Relaxed structures: ZrTiS2Se2

Sheets with different numbers of (100) layers were taken from layered ZrTiS2Se2, stacked as in the bulk. Indices refer to the conventional cell of the ordered crystal (P2/m). Each sheet stands free in vacuum, and its atoms and in-plane lattice relaxed.

ZrTiS2Se2 (P2/m), relaxed in rev-vdW-DF2 (Quantum ESPRESSO):
{"group": "P2/m", "cell": {"a": 5.944, "b": 3.573, "c": 6.214, "beta": 90.54}, "sites": [["S", "2n", 0.233, 0.5, 0.1572], ["Se", "2m", 0.2736, 0, 0.6823], ["Ti", "1a", 0, 0, 0], ["Zr", "1f", 0, 0.5, 0.5]]}

ZrTiS2Se2 (P2/m), relaxed in LDA (SIESTA):
{"group": "P2/m", "cell": {"a": 5.758, "b": 3.515, "c": 6.117, "beta": 90.74}, "sites": [["S", "2n", 0.2401, 0.5, 0.1582], ["Se", "2m", 0.2845, 0, 0.6831], ["Ti", "1a", 0, 0, 0], ["Zr", "1f", 0, 0.5, 0.5]]}

A sheet of ZrTiS2Se2 (P2/m), 1 layer, relaxed in r2SCAN+D3(BJ) (VASP):
6
Lattice="6.2505 0 0 0 3.6036 0 0 0 16.2819" pbc="T T F"
Se 4.245 0 6.529
S 0.972 1.802 6.78
Ti 0 0 8.141
Zr 3.125 1.802 8.141
S 5.279 1.802 9.501
Se 2.005 0 9.753

A sheet of ZrTiS2Se2 (P2/m), 1 layer, relaxed in rev-vdW-DF2 (Quantum ESPRESSO):
6
Lattice="6.2193 0 0 0 3.5751 0 0 0 16.2819" pbc="T T F"
Se 4.226 0 6.513
S 0.966 1.788 6.764
Ti 0 0 8.141
Zr 3.11 1.788 8.141
S 5.253 1.788 9.518
Se 1.993 0 9.769

A sheet of ZrTiS2Se2 (P2/m), 1 layer, relaxed in LDA (SIESTA):
6
Lattice="6.1132 0 0 0 3.5191 0 0 0 16.2819" pbc="T T F"
Se 4.15 0 6.502
S 0.949 1.76 6.767
Ti 0 0 8.141
Zr 3.057 1.76 8.141
S 5.164 1.76 9.514
Se 1.963 0 9.78

A sheet of ZrTiS2Se2 (P2/m), 2 layers, relaxed in r2SCAN+D3(BJ) (VASP):
12
Lattice="6.2443 0 0 0 3.5997 0 0 0 22.2153" pbc="T T F"
Se 4.242 0 6.499
S 0.965 1.8 6.754
Ti 6.243 0 8.119
Zr 3.119 1.8 8.11
S 5.27 1.8 9.479
Se 2.001 0 9.721
Se 4.307 0 12.495
S 1.038 1.8 12.736
Ti 0.065 0 14.097
Zr 3.188 1.8 14.106
S 5.342 1.8 15.461
Se 2.066 0 15.717

A sheet of ZrTiS2Se2 (P2/m), 2 layers, relaxed in rev-vdW-DF2 (Quantum ESPRESSO):
12
Lattice="6.2148 0 0 0 3.5729 0 0 0 22.2153" pbc="T T F"
Se 4.226 0 6.486
S 0.958 1.786 6.744
Ti 0 0 8.127
Zr 3.106 1.786 8.112
S 5.243 1.786 9.508
Se 1.992 0 9.743
Se 4.286 0 12.472
S 1.035 1.786 12.708
Ti 0.063 0 14.088
Zr 3.172 1.786 14.103
S 5.32 1.786 15.471
Se 2.052 0 15.73

A sheet of ZrTiS2Se2 (P2/m), 2 layers, relaxed in LDA (SIESTA):
12
Lattice="6.1129 0 0 0 3.5159 0 0 0 22.2153" pbc="T T F"
Se 4.149 0 6.573
S 0.934 1.758 6.849
Ti 6.105 0 8.226
Zr 3.048 1.758 8.209
S 5.149 1.758 9.606
Se 1.958 0 9.852
Se 4.217 0 12.363
S 1.026 1.758 12.609
Ti 0.07 0 13.989
Zr 3.127 1.758 14.007
S 5.241 1.758 15.366
Se 2.026 0 15.642
